Relaxed structures: W4Mo

Films of W4Mo with (0001) faces were cut to different thicknesses. Each has the bulk's composition, and bare surfaces. Indices refer to the conventional cell of the ordered crystal (R-3m). On the cubic axes of the simpler crystal in which Mo and W aren't told apart, (0001) is of the type {111}. The in-plane lattice was held at the bulk's, and all atoms relaxed.

The (0001) surface of W4Mo (R-3m), 4.6 Å film, relaxed in PBEsol (GPAW):
5
Lattice="4.4533 0 0 -2.2266 3.8566 0 0 0 16.6434" pbc="T T F"
W 2.227 1.286 6.744
W 0 0 7.477
Mo 0 2.571 8.322
W 2.227 1.286 9.166
W 0 0 9.9

The (0001) surface of W4Mo (R-3m), 13.7 Å film, relaxed in PBEsol (GPAW):
15
Lattice="4.4533 0 0 -2.2266 3.8566 0 0 0 25.7485" pbc="T T F"
W 2.227 1.286 6.772
W 0 0 7.497
Mo 0 2.571 8.178
W 2.227 1.286 9.256
W 0 0 10.133
W 0 2.571 11.047
W 2.227 1.286 11.974
Mo 0 0 12.874
W 0 2.571 13.774
W 2.227 1.286 14.702
W 0 0 15.615
W 0 2.571 16.493
Mo 2.227 1.286 17.571
W 0 0 18.251
W 0 2.571 18.977
